Mn2Fe2N (Cmmm)

Mn2Fe2N was modelled from Mn2Co2N (Cmm2; itself made from Fe4N by substitution) by replacing Co by Fe.

How was it computed?
We optimised the atoms and lattice with plane-wave PBEsol in VASP, keeping the symmetry. For comparison we relaxed it with the machine-learned potential MACE-MPA-0.

Computing times, on virtual CPUs of a shared server
Method | k-points | One run
PBEsol (VASP) | 8×8×12 | 2.8 min on 2 CPUs
MACE-MPA-0 | n/a | under 1 s on 1 CPU
One run is the wall time to compute the 5-atom cell from scratch, at fixed geometry with those k-points, plus any analysis of its bands, orbitals and charges, which differs between methods.

The density of states is a broadened average over interpolated bands, and can be 20% or more from the value at the Fermi level itself. The formation energy's elemental references include antiferromagnetic fcc Mn. The spins were started parallel, and another order may lie lower.

Where are the atoms?
data_Mn2Fe2N
_symmetry_space_group_name_H-M 'Cmmm'
_symmetry_Int_Tables_number 65
_cell_length_a 5.621
_cell_length_b 6.404
_cell_length_c 2.717
_cell_angle_alpha 90
_cell_angle_beta 90
_cell_angle_gamma 90
loop_
_atom_site_label
_atom_site_fract_x
_atom_site_fract_y
_atom_site_fract_z
N1 0 0 0.5
Mn1 0.2438 0 0
Fe1 0 0.2868 0.5

What does the calculation predict?
Formation energy (eV/atom): PBEsol gives −0.123, MACE-MPA-0 gives −0.109
Spin moment per atom (μB): PBEsol gives 1.13
Volume per atom (Å³): PBEsol gives 9.78, MACE-MPA-0 gives 10.33
Density of states at E_F (states/eV per atom): PBEsol gives 1.20

It has no band gap in PBEsol, and the states at the Fermi level are mainly Fe d and Mn d. In Quantum ESPRESSO, PBEsol gives a spin moment per atom of 1.34 μB and a density of states at E_F of 1.30 states/eV per atom.

What is known of its stability?
At 0 K, MACE-MPA-0 finds it unstable against strain.